Relaxed structures: KRbCd2Ir2Cl12

A uniaxial stress strained KRbCd2Ir2Cl12 along [100]. Positive strain is tensile. Indices refer to the conventional cell of the ordered crystal (C2). The atoms and the rest of the lattice relaxed, so that the only stress is the imposed one.

KRbCd2Ir2Cl12 (C2), relaxed in r2SCAN (VASP):
{"group": "C2", "cell": {"a": 15.521, "b": 11.323, "c": 6.538, "beta": 114.84}, "sites": [["Cd", "4c", 0.2496, 0.6667, 0.2538], ["Cl", "4c", 0.1504, 0.6918, 0.8142], ["Cl", "4c", 0.1506, 0.8269, 0.3607], ["Cl", "4c", 0.1517, 0.9851, 0.7917], ["Cl", "4c", 0.1539, 0.4818, 0.2885], ["Cl", "4c", 0.1549, 0.3268, 0.858], ["Cl", "4c", 0.1551, 0.1878, 0.3052], ["Ir", "4c", 0.2479, 0.8333, 0.7521], ["K", "2a", 0, 0.9994, 0], ["Rb", "2b", 0, 0.5002, 0.5]]}

KRbCd2Ir2Cl12 (C2), -1% uniaxial strain along [100], relaxed in r2SCAN (VASP):
{"group": "C2", "cell": {"a": 15.353, "b": 11.335, "c": 6.555, "beta": 114.74}, "sites": [["Cd", "4c", 0.2493, 0.667, 0.2548], ["Cl", "4c", 0.1487, 0.6926, 0.8166], ["Cl", "4c", 0.1492, 0.8263, 0.363], ["Cl", "4c", 0.1509, 0.9857, 0.7919], ["Cl", "4c", 0.1532, 0.4812, 0.2878], ["Cl", "4c", 0.1544, 0.3267, 0.8585], ["Cl", "4c", 0.1551, 0.1874, 0.3052], ["Ir", "4c", 0.2475, 0.8332, 0.753], ["K", "2a", 0, 0.9991, 0], ["Rb", "2b", 0, 0.5005, 0.5]]}

KRbCd2Ir2Cl12 (C2), -1% uniaxial strain along [100], relaxed in PBEsol (VASP):
{"group": "C2", "cell": {"a": 15.221, "b": 11.29, "c": 6.531, "beta": 114.86}, "sites": [["Cd", "4c", 0.2492, 0.6671, 0.2542], ["Cl", "4c", 0.1493, 0.6931, 0.8159], ["Cl", "4c", 0.15, 0.8264, 0.3647], ["Cl", "4c", 0.1516, 0.985, 0.7915], ["Cl", "4c", 0.1535, 0.4807, 0.2876], ["Cl", "4c", 0.1546, 0.3264, 0.8606], ["Cl", "4c", 0.1555, 0.1882, 0.3059], ["Ir", "4c", 0.2477, 0.8332, 0.7527], ["K", "2a", 0, 0.9992, 0], ["Rb", "2b", 0, 0.5003, 0.5]]}

KRbCd2Ir2Cl12 (C2), +1% uniaxial strain along [100], relaxed in r2SCAN (VASP):
{"group": "C2", "cell": {"a": 15.587, "b": 11.316, "c": 6.524, "beta": 114.38}, "sites": [["Cd", "4c", 0.2494, 0.3336, 0.245], ["Cl", "4c", 0.1509, 0.3082, 0.4887], ["Cl", "4c", 0.1512, 0.173, 0.9431], ["Cl", "4c", 0.1523, 0.0148, 0.5132], ["Cl", "4c", 0.1544, 0.5184, 0.0204], ["Cl", "4c", 0.1558, 0.6729, 0.455], ["Cl", "4c", 0.1559, 0.8124, 0.0079], ["Ir", "4c", 0.2478, 0.1665, 0.7436], ["K", "2a", 0, 0.0005, 0], ["Rb", "2b", 0, 0.4999, 0.5]]}

KRbCd2Ir2Cl12 (C2), +1% uniaxial strain along [100], relaxed in PBEsol (VASP):
{"group": "C2", "cell": {"a": 15.448, "b": 11.27, "c": 6.503, "beta": 114.5}, "sites": [["Cd", "4c", 0.2493, 0.3335, 0.245], ["Cl", "4c", 0.1511, 0.3074, 0.4894], ["Cl", "4c", 0.1517, 0.1732, 0.9422], ["Cl", "4c", 0.1528, 0.0153, 0.5151], ["Cl", "4c", 0.1548, 0.5191, 0.0214], ["Cl", "4c", 0.1561, 0.6731, 0.4537], ["Cl", "4c", 0.1566, 0.8117, 0.0089], ["Ir", "4c", 0.2479, 0.1666, 0.7437], ["K", "2a", 0, 0.0006, 0], ["Rb", "2b", 0, 0.4999, 0.5]]}

KRbCd2Ir2Cl12 (C2), +2% uniaxial strain along [100], relaxed in r2SCAN (VASP):
{"group": "C2", "cell": {"a": 15.631, "b": 11.309, "c": 6.51, "beta": 113.7}, "sites": [["Cd", "4c", 0.2492, 0.334, 0.2451], ["Cl", "4c", 0.1515, 0.3082, 0.4921], ["Cl", "4c", 0.152, 0.1726, 0.9467], ["Cl", "4c", 0.153, 0.0148, 0.5152], ["Cl", "4c", 0.1547, 0.5185, 0.0218], ["Cl", "4c", 0.1565, 0.6728, 0.458], ["Cl", "4c", 0.1566, 0.8125, 0.0102], ["Ir", "4c", 0.2479, 0.1664, 0.744], ["K", "2a", 0, 0.0001, 0], ["Rb", "2b", 0, 0.5002, 0.5]]}

KRbCd2Ir2Cl12 (C2), +2% uniaxial strain along [100], relaxed in PBEsol (VASP):
{"group": "C2", "cell": {"a": 15.486, "b": 11.265, "c": 6.489, "beta": 113.82}, "sites": [["Cd", "4c", 0.2491, 0.3339, 0.245], ["Cl", "4c", 0.1518, 0.3073, 0.4927], ["Cl", "4c", 0.1525, 0.1728, 0.9458], ["Cl", "4c", 0.1536, 0.0153, 0.5173], ["Cl", "4c", 0.1551, 0.5192, 0.023], ["Cl", "4c", 0.1567, 0.673, 0.4568], ["Cl", "4c", 0.1573, 0.8119, 0.0114], ["Ir", "4c", 0.248, 0.1665, 0.7441], ["K", "2a", 0, 0.0003, 0], ["Rb", "2b", 0, 0.5, 0.5]]}

KRbCd2Ir2Cl12 (C2), +2% uniaxial strain along [100], other dimensions held, relaxed in r2SCAN (VASP):
{"group": "C2", "cell": {"a": 15.66, "b": 11.321, "c": 6.563, "beta": 114.01}, "sites": [["Cd", "4c", 0.2494, 0.3333, 0.2457], ["Cl", "4c", 0.1521, 0.3084, 0.4922], ["Cl", "4c", 0.1523, 0.1729, 0.9451], ["Cl", "4c", 0.1532, 0.015, 0.516], ["Cl", "4c", 0.1551, 0.5182, 0.0223], ["Cl", "4c", 0.1565, 0.6731, 0.4553], ["Cl", "4c", 0.1567, 0.8123, 0.0088], ["Ir", "4c", 0.248, 0.1666, 0.7445], ["K", "2a", 0, 0.0003, 0], ["Rb", "2b", 0, 0.5003, 0.5]]}

KRbCd2Ir2Cl12 (C2), +2% uniaxial strain along [100], other dimensions held, relaxed in PBEsol (VASP):
{"group": "C2", "cell": {"a": 15.52, "b": 11.28, "c": 6.538, "beta": 114.13}, "sites": [["Cd", "4c", 0.2492, 0.3333, 0.2455], ["Cl", "4c", 0.1524, 0.3075, 0.493], ["Cl", "4c", 0.1529, 0.1729, 0.9444], ["Cl", "4c", 0.154, 0.0155, 0.5178], ["Cl", "4c", 0.1553, 0.519, 0.0235], ["Cl", "4c", 0.1567, 0.6734, 0.4542], ["Cl", "4c", 0.1574, 0.8116, 0.0099], ["Ir", "4c", 0.2482, 0.1666, 0.7446], ["K", "2a", 0, 0.0002, 0], ["Rb", "2b", 0, 0.5002, 0.5]]}
